Crystal record: Sn3Ge2Pb (P3m1)

This crystal was modelled from Sn3Ge2Si (P3m1; itself made from Ge by substitution) by replacing Si by Pb.

Structure relaxed by PBE in the program Quantum ESPRESSO. Relaxed separately: the machine-learned potential PET-OMat-S and revPBE (VASP).

Computing times, on virtual CPUs of a shared server
Method | k-points | One run
PBE (Quantum ESPRESSO) | 10×10×3 | 3.4 min on 8 CPUs
revPBE (VASP) | 10×10×3 | not given
r2SCAN (GPAW) | 10×10×3 | not given
PET-OMat-S | n/a | under 1 s on 1 CPU
One run is the wall time to compute the 6-atom cell from scratch, at fixed geometry with those k-points, plus any analysis of its bands, orbitals and charges, which differs between methods.

The density of states is a broadened average over interpolated bands, and can be 20% or more from the value at the Fermi level itself.

The crystal is trigonal, P3m1 (No. 156), with a = 4.538 Å, c = 11.276 Å. Its sites are Pb 1c (2/3, 1/3, 0.1052); Ge 1c (2/3, 1/3, 0.3520), 1b (1/3, 2/3, 0.4075); Sn 1a (0, 0, 0.9957), 1b (1/3, 2/3, 0.6474), 1a (0, 0, 0.7423).

Property | PBE | PET-OMat-S | revPBE
Formation energy (eV/atom) | 0.156 | 0.158 | 0.148
Volume per atom (Å³) | 33.51 | 33.61 | 34.53
Bulk modulus (GPa) | n/a | 36 | n/a
Density of states at E_F (states/eV per atom) | 0.20 | n/a | 0.20

It has no band gap in PBE, and the states at the Fermi level are mainly Sn p and Ge p.

At 0 K, PET-OMat-S finds no imaginary vibration in a supercell of 24 atoms. In PBE it is unstable against its elements.